Monoclinic Ba2Zn2Pb from first principles

Ba2Zn2Pb was modelled from Ba2Au2Sn (C2/c) by replacing Au by Zn, then replacing Sn by Pb.

How was it computed?
The geometry is from r2SCAN (500 eV cutoff) under symmetry constraints. Values from the hybrid HSE06, PBEsol and the machine-learned potential PET-OMAD-S follow a separate relaxation.

Computing times, on virtual CPUs of a shared Intel Xeon server
Method | k-points | One run
r2SCAN | 6×6×4 | 2.9 min on 2 CPUs
PBEsol | 6×6×4 | 3 min on 1 CPU
r2SCAN+SOC | 6×6×4 | 3.8 min on 4 CPUs
HSE06 | 6×6×4 | 3.5 min on 8 CPUs
PET-OMAD-S | n/a | under 1 s on 1 CPU
One run is the wall time to compute the 10-atom cell from scratch, at fixed geometry with those k-points, plus any analysis of its bands, orbitals and charges, which differs between methods.

HSE06 tends to make a metal's bands too wide and its moments too large, so a GGA is often nearer to measurement. The density of states is a broadened average over interpolated bands, and can be 20% or more from the value at the Fermi level itself.

Where are the atoms?
The crystal is monoclinic (C2/c). Its primitive cell in POSCAR format:
Ba2Zn2Pb
1.0
5.4987 -3.2619 0.009
5.4987 3.2619 0.009
-2.3567 0 8.8494
Pb Ba Zn
2 4 4
Direct
0.3692 0.6308 0.75
0.6308 0.3692 0.25
0.9965 0.2913 0.6451
0.0035 0.7087 0.3549
0.7087 0.0035 0.8549
0.2913 0.9965 0.1451
0.7966 0.5071 0.996
0.2034 0.4929 0.004
0.4929 0.2034 0.504
0.5071 0.7966 0.496

What is known of its stability?
At 0 K, PBEsol finds no imaginary vibration at the zone centre.

What does the calculation predict?
Property | r2SCAN | HSE06 | PBEsol | PET-OMAD-S
Formation energy (eV/atom) | −0.378 | −0.343 | −0.312 | −0.295
Volume per atom (Å³) | 31.76 | 32.39 | 30.13 | 30.22
Bulk modulus (GPa) | 29 | n/a | 30 | 28
Density of states at E_F (states/eV per atom) | 0.60 | 0.53 | 0.68 | n/a
Shear modulus (GPa) | 13 | n/a | 14 | 13
Debye temperature from elasticity (K) | 147 | n/a | 152 | 147
Highest phonon at Γ (cm⁻¹) | n/a | n/a | 148 | 134

It has no band gap in r2SCAN. It has none in HSE06 either.